Pb4Zn2SeTe5 (P3m1)

This crystal was built from Pb4Sn2SeTe5 (P3m1; itself made from PbTe by substitution) by replacing Sn by Zn.

The geometry is from PBEsol (our DFT code, 420 eV cutoff) under symmetry constraints. Single-point runs followed with TASK (VASP). Values from the machine-learned potential PET-OMat-S and r2SCAN (VASP) follow a separate relaxation.

Computing times, on virtual CPUs of a shared AMD EPYC server
Method | k-points | One run
PBEsol (our DFT code) | 8×8×2 | 1.8 min on 1 CPU
TASK (VASP) | 8×8×2 | not given
r2SCAN (VASP) | 8×8×2 | not given
HSE06 (VASP) | 4×4×1 | not given
PET-OMat-S | n/a | under 1 s on 1 CPU
One run is the wall time to compute the 12-atom cell from scratch, at fixed geometry with those k-points, plus any analysis of its bands, orbitals and charges, which differs between methods.

A machine-learned potential finds that this structure, once disturbed, distorts and gains at least 43 meV per atom. Spin-orbit coupling is left out of the properties listed below, though the crystal holds Pb and Te. TASK is a meta-GGA for band gaps, whose exchange depends strongly on the kinetic energy density, with LDA correlation. A review of the runs doubts the band gap, harmonic-mean electron mass, harmonic-mean hole mass, volume per atom and formation energy from r2SCAN (VASP), as this method may have relaxed the cell to another structure than the given one.

The crystal is trigonal (P3m1). Its primitive cell in POSCAR format:
Pb4Zn2SeTe5
1.0
4.315 0 0
-2.1575 3.7369 0
0 0 21.5442
Se Zn Te Pb
1 2 5 4
Direct
0.3333 0.6667 0.1495
0.6667 0.3333 0.0767
0 0 0.7526
0 0 0.0196
0.6667 0.3333 0.3227
0 0 0.5067
0.3333 0.6667 0.6936
0.6667 0.3333 0.8318
0 0 0.2251
0.3333 0.6667 0.4091
0.6667 0.3333 0.5929
0.3333 0.6667 0.9196

Band gap (eV): PBEsol gives 0.00, TASK gives 0.11, r2SCAN gives 0.44
Formation energy (eV/atom): PBEsol gives −0.290, PET-OMat-S gives −0.339, r2SCAN gives −0.422
Volume per atom (Å³): PBEsol gives 28.95, PET-OMat-S gives 32.00, r2SCAN gives 32.26
Harmonic-mean electron mass (m_e): r2SCAN gives 0.217
Harmonic-mean hole mass (m_e): r2SCAN gives 0.72

It has no band gap in PBEsol.

At 0 K, PET-OMat-S finds it unstable, with imaginary vibration at the zone centre (down to 27i cm⁻¹).